Crystal record: Ca2MgSe3 (Immm)

Ca2MgSe3 was built from Ca2MgO3 (Immm) by replacing O by Se.

How was it computed?
Structure relaxed by PBEsol in the program Quantum ESPRESSO. Also run on that structure: G0W0@r2SCAN (VASP). Relaxed separately: the machine-learned potential MACE-MPA-0.

Computing times, on virtual CPUs of a shared Intel Xeon server
Method | k-points | One run
PBEsol (Quantum ESPRESSO) | 7×7×7 | 2.2 min on 2 CPUs
r2SCAN (VASP) | 7×7×7 | not given
v2-sregTM (VASP) | 7×7×7 | not given
r2SCANh (VASP) | 4×4×4 | not given
HSE06 (VASP) | 4×4×4 | not given
G0W0@r2SCAN (VASP) | 4×4×4 | not given
evGW0@r2SCAN (VASP) | 3×3×3 | not given
G0W0+BSE (VASP) | 6×6×6 | not given
MACE-MPA-0 | n/a | under 1 s on 1 CPU
One run is the wall time to compute the 6-atom cell from scratch, at fixed geometry with those k-points, plus any analysis of its bands, orbitals and charges, which differs between methods. The time of a method with +BSE in its name includes its semilocal bands and screening, but not the run whose gap it borrows.

The G0W0@r2SCAN gap is rough, as its basis and k-mesh aren't fully converged.

What does the calculation predict?
Property | PBEsol | G0W0@r2SCAN | MACE-MPA-0
Band gap (eV) | 2.12 | 4.01 | n/a
Formation energy (eV/atom) | −1.760 | n/a | −1.742
Volume per atom (Å³) | 23.63 | n/a | 24.80
Bulk modulus (GPa) | 55 | n/a | 51
Harmonic-mean hole mass (m_e) | 0.38 | n/a | n/a
Shear modulus (GPa) | 35 | n/a | 33

In PBEsol the gap is indirect; the valence edge is mainly Se p; the conduction edge is mainly Ca d. The self-consistent evGW0@r2SCAN in the program VASP gives a band gap of 4.16 eV. Excitons were added by the Bethe-Salpeter equation (G0W0+BSE, in VASP), on r2SCAN bands moved rigidly to the gap of G0W0@r2SCAN. The equation's k-mesh and limited bands can put its refractive index 5% off, or 10% near the absorption edge. Too narrow a borrowed gap puts the excitons too low by as much, and an index too high. In G0W0+BSE, the mean refractive index at 589 nm is 2.42.

What is known of its stability?
At 0 K, PBEsol finds no imaginary vibration at the zone centre, though MACE-MPA-0 finds it unstable, with imaginary vibration at the zone centre (down to 34i cm⁻¹).

Where are the atoms?
data_Ca2MgSe3
_symmetry_space_group_name_H-M 'Immm'
_symmetry_Int_Tables_number 71
_cell_length_a 4.043
_cell_length_b 5.782
_cell_length_c 12.133
_cell_angle_alpha 90
_cell_angle_beta 90
_cell_angle_gamma 90
loop_
_atom_site_label
_atom_site_fract_x
_atom_site_fract_y
_atom_site_fract_z
Se1 0 0.5 0
Se2 0.5 0 0.1558
Mg1 0 0 0
Ca1 0 0 0.3322

Ca has 6 Se at 2.87 to 2.94 Å; Mg has 6 Se at 2.77 to 2.89 Å.